Relaxed structures: Hf3ZrO8

In Hf3ZrO8, every O atom was replaced by S or Se. Each began in the structure of Hf3ZrO8, and the atoms and the lattice relaxed within its symmetry.

Hf3ZrO8 (P2/m), relaxed in HSE06 (VASP):
{"group": "P2/m", "cell": {"a": 4.824, "b": 3.215, "c": 9.649, "beta": 90.07}, "sites": [["Hf", "1c", 0, 0, 0.5], ["Hf", "2n", 0.4999, 0.5, 0.2515], ["O", "2m", 0.3053, 0, 0.3482], ["O", "2m", 0.3077, 0, 0.8454], ["O", "2n", 0.194, 0.5, 0.5969], ["O", "2n", 0.196, 0.5, 0.0983], ["Zr", "1a", 0, 0, 0]]}

Hf3ZrS8 (P2/m), relaxed in HSE06 (VASP):
{"group": "P2/m", "cell": {"a": 6.223, "b": 3.686, "c": 11.56, "beta": 90.03}, "sites": [["Hf", "1c", 0, 0, 0.5], ["Hf", "2n", 0.4996, 0.5, 0.7485], ["S", "2m", 0.3351, 0, 0.3684], ["S", "2m", 0.3377, 0, 0.8657], ["S", "2n", 0.1638, 0.5, 0.6173], ["S", "2n", 0.1665, 0.5, 0.1187], ["Zr", "1a", 0, 0, 0]]}

Hf3ZrS8 (P2/m), relaxed in PBEsol (VASP):
{"group": "P2/m", "cell": {"a": 6.037, "b": 3.655, "c": 12.051, "beta": 90.02}, "sites": [["Hf", "1c", 0, 0, 0.5], ["Hf", "2n", 0.4995, 0.5, 0.7484], ["S", "2m", 0.3021, 0, 0.351], ["S", "2m", 0.3034, 0, 0.848], ["S", "2n", 0.1969, 0.5, 0.5998], ["S", "2n", 0.2011, 0.5, 0.1009], ["Zr", "1a", 0, 0, 0]]}

Hf3ZrS8 (P2/m), relaxed in r2SCAN (VASP):
{"group": "P2/m", "cell": {"a": 6.236, "b": 3.691, "c": 11.56, "beta": 90.03}, "sites": [["Hf", "1c", 0, 0, 0.5], ["Hf", "2n", 0.4995, 0.5, 0.7483], ["S", "2m", 0.3354, 0, 0.3692], ["S", "2m", 0.3381, 0, 0.8661], ["S", "2n", 0.1635, 0.5, 0.6179], ["S", "2n", 0.1667, 0.5, 0.1196], ["Zr", "1a", 0, 0, 0]]}

Hf3ZrSe8 (P2/m), relaxed in HSE06 (VASP):
{"group": "P2/m", "cell": {"a": 6.589, "b": 3.804, "c": 12.032, "beta": 90.01}, "sites": [["Hf", "1c", 0, 0, 0.5], ["Hf", "2n", 0.4995, 0.5, 0.7485], ["Se", "2m", 0.3401, 0, 0.3732], ["Se", "2m", 0.343, 0, 0.871], ["Se", "2n", 0.1586, 0.5, 0.6223], ["Se", "2n", 0.1613, 0.5, 0.1236], ["Zr", "1a", 0, 0, 0]]}

Hf3ZrSe8 (P2/m), relaxed in PBEsol (VASP) (doubtful: it relaxed to a cell whose proportions differ from the given one's by over 8%):
{"group": "P2/m", "cell": {"a": 6.369, "b": 3.77, "c": 12.703, "beta": 90.02}, "sites": [["Hf", "1c", 0, 0, 0.5], ["Hf", "2n", 0.4996, 0.5, 0.7485], ["Se", "2m", 0.301, 0, 0.3518], ["Se", "2m", 0.302, 0, 0.8489], ["Se", "2n", 0.198, 0.5, 0.6007], ["Se", "2n", 0.2024, 0.5, 0.1018], ["Zr", "1a", 0, 0, 0]]}

Hf3ZrSe8 (P2/m), relaxed in r2SCAN (VASP):
{"group": "P2/m", "cell": {"a": 6.598, "b": 3.816, "c": 12.045, "beta": 90.02}, "sites": [["Hf", "1c", 0, 0, 0.5], ["Hf", "2n", 0.4996, 0.5, 0.7484], ["Se", "2m", 0.3395, 0, 0.3734], ["Se", "2m", 0.3425, 0, 0.8707], ["Se", "2n", 0.1593, 0.5, 0.6222], ["Se", "2n", 0.1625, 0.5, 0.124], ["Zr", "1a", 0, 0, 0]]}
